Relaxed structures: Ta8ScV15

A second Sc atom was put on V sites at different distances from the first, in Sc-doped TaV2. All runs used one cell of 24 atoms, in which the atoms and the lattice relaxed.

Ta8ScV15 (R-3m), relaxed in r2SCAN:
{"group": "R-3m", "cell": {"a": 10.04, "c": 12.568}, "sites": [["Sc", "3a", 0, 0, 0], ["Ta", "6c", 0, 0, 0.3763], ["Ta", "18h", 0.0062, 0.5031, 0.3752], ["V", "9e", 0, 0.5, 0], ["V", "18g", 0, 0.2498, 0.5], ["V", "18h", 0.0846, 0.1691, 0.1743]]}

Ta8ScV15 (R-3m), relaxed in PBEsol:
{"group": "R-3m", "cell": {"a": 9.946, "c": 12.507}, "sites": [["Sc", "3a", 0, 0, 0], ["Ta", "6c", 0, 0, 0.3761], ["Ta", "18h", 0.0053, 0.5026, 0.3754], ["V", "9e", 0, 0.5, 0], ["V", "18g", 0, 0.2491, 0.5], ["V", "18h", 0.0847, 0.1694, 0.1739]]}

Ta4ScV7 (Cmm2), close pair, relaxed in r2SCAN:
{"group": "Cmm2", "cell": {"a": 10.001, "b": 10.335, "c": 7.224}, "sites": [["Sc", "4e", 0, 0.1275, 0.1304], ["Ta", "2a", 0, 0, 0.7412], ["Ta", "2b", 0, 0.5, 0.7441], ["Ta", "4c", 0.25, 0.25, 0.256], ["Ta", "4d", 0.2395, 0.5, 0.9926], ["Ta", "4e", 0, 0.2539, 0.5052], ["V", "4d", 0.123, 0.5, 0.3743], ["V", "4d", 0.1307, 0, 0.402], ["V", "4e", 0, 0.3828, 0.1168], ["V", "8f", 0.1264, 0.2566, 0.8667], ["V", "8f", 0.2488, 0.3741, 0.6233]]}

Ta4ScV7 (Cmm2), close pair, relaxed in PBEsol:
{"group": "Cmm2", "cell": {"a": 9.91, "b": 10.279, "c": 7.151}, "sites": [["Sc", "4e", 0, 0.1275, 0.1284], ["Ta", "2a", 0, 0, 0.7405], ["Ta", "2b", 0, 0.5, 0.7451], ["Ta", "4c", 0.25, 0.25, 0.2553], ["Ta", "4d", 0.2407, 0.5, 0.9942], ["Ta", "4e", 0, 0.2531, 0.5048], ["V", "4d", 0.1227, 0.5, 0.3757], ["V", "4d", 0.1312, 0, 0.3986], ["V", "4e", 0, 0.3825, 0.1183], ["V", "8f", 0.1264, 0.2572, 0.8667], ["V", "8f", 0.2483, 0.3743, 0.6242]]}

Ta4ScV7 (C2221), middle pair, relaxed in r2SCAN:
{"group": "C222_1", "cell": {"a": 9.989, "b": 10.558, "c": 7.14}, "sites": [["Sc", "4a", 0.0965, 0, 0.5], ["Ta", "8c", 0.1261, 0.3794, 0.8787], ["Ta", "8c", 0.134, 0.1425, 0.1295], ["V", "4a", 0.1253, 0.5, 0.5], ["V", "4b", 0, 0.1608, 0.75], ["V", "4b", 0, 0.3815, 0.25], ["V", "8c", 0.1198, 0.2571, 0.5041], ["V", "8c", 0.2472, 0.1239, 0.7656]]}

Ta4ScV7 (C2221), middle pair, relaxed in PBEsol:
{"group": "C222_1", "cell": {"a": 9.91, "b": 10.414, "c": 7.099}, "sites": [["Sc", "4a", 0.1086, 0, 0.5], ["Ta", "8c", 0.1248, 0.3783, 0.8765], ["Ta", "8c", 0.1323, 0.1361, 0.1248], ["V", "4a", 0.1242, 0.5, 0.5], ["V", "4b", 0, 0.1535, 0.75], ["V", "4b", 0, 0.3793, 0.25], ["V", "8c", 0.1215, 0.2569, 0.5042], ["V", "8c", 0.2492, 0.3713, 0.2624]]}

Ta4ScV7 (P2/m), far pair, relaxed in r2SCAN:
{"group": "P2/m", "cell": {"a": 5.246, "b": 4.951, "c": 7.18, "beta": 91.19}, "sites": [["Sc", "1d", 0.5, 0, 0], ["Ta", "2m", 0.2433, 0, 0.6188], ["Ta", "2n", 0.2378, 0.5, 0.8688], ["V", "1a", 0, 0, 0], ["V", "1f", 0, 0.5, 0.5], ["V", "1h", 0.5, 0.5, 0.5], ["V", "4o", 0.2411, 0.2536, 0.259]]}

Ta4ScV7 (P2/m), far pair, relaxed in PBEsol:
{"group": "P2/m", "cell": {"a": 5.189, "b": 4.934, "c": 7.105, "beta": 91.83}, "sites": [["Sc", "1d", 0.5, 0, 0], ["Ta", "2m", 0.2451, 0, 0.6192], ["Ta", "2n", 0.2403, 0.5, 0.87], ["V", "1a", 0, 0, 0], ["V", "1f", 0, 0.5, 0.5], ["V", "1h", 0.5, 0.5, 0.5], ["V", "4o", 0.2407, 0.2533, 0.2588]]}
